Relaxed structures: AgTlTe

The crystal structure of AgTlTe was changed from Pnma to Cmcm, P-6m2 or P4/nmm. The composition was held, and the atoms and the lattice relaxed within each structure's symmetry.

AgTlTe (Pnma), relaxed in r2SCAN:
{"group": "Pnma", "cell": {"a": 8.782, "b": 4.913, "c": 7.928}, "sites": [["Ag", "4c", 0.1665, 0.75, 0.4156], ["Te", "4c", 0.1854, 0.25, 0.6008], ["Tl", "4c", 0.013, 0.25, 0.1803]]}

AgTlTe (Pnma), relaxed in PBEsol:
{"group": "Pnma", "cell": {"a": 8.554, "b": 4.835, "c": 7.783}, "sites": [["Ag", "4c", 0.168, 0.75, 0.4106], ["Te", "4c", 0.1816, 0.25, 0.5963], ["Tl", "4c", 0.0196, 0.25, 0.1764]]}

AgTlTe (Cmcm), unstable to distortion according to a learned potential, relaxed in PBEsol:
{"group": "Cmcm", "cell": {"a": 4.574, "b": 14.743, "c": 4.725}, "sites": [["Ag", "4c", 0, 0.2528, 0.25], ["Te", "4c", 0, 0.3661, 0.75], ["Tl", "4c", 0, 0.0829, 0.75]]}

AgTlTe (P-6m2), relaxed in PBEsol:
{"group": "P-6m2", "cell": {"a": 4.681, "c": 4.577}, "sites": [["Ag", "1b", 0, 0, 0.5], ["Te", "1d", "1/3", "2/3", 0.5], ["Tl", "1e", "2/3", "1/3", 0]]}

AgTlTe (P4/nmm), relaxed in PBEsol:
{"group": "P4/nmm", "origin": 2, "cell": {"a": 4.617, "c": 7.859}, "sites": [["Ag", "2a", 0.25, 0.75, 0], ["Te", "2c", 0.25, 0.25, 0.218], ["Tl", "2c", 0.25, 0.25, 0.6689]]}
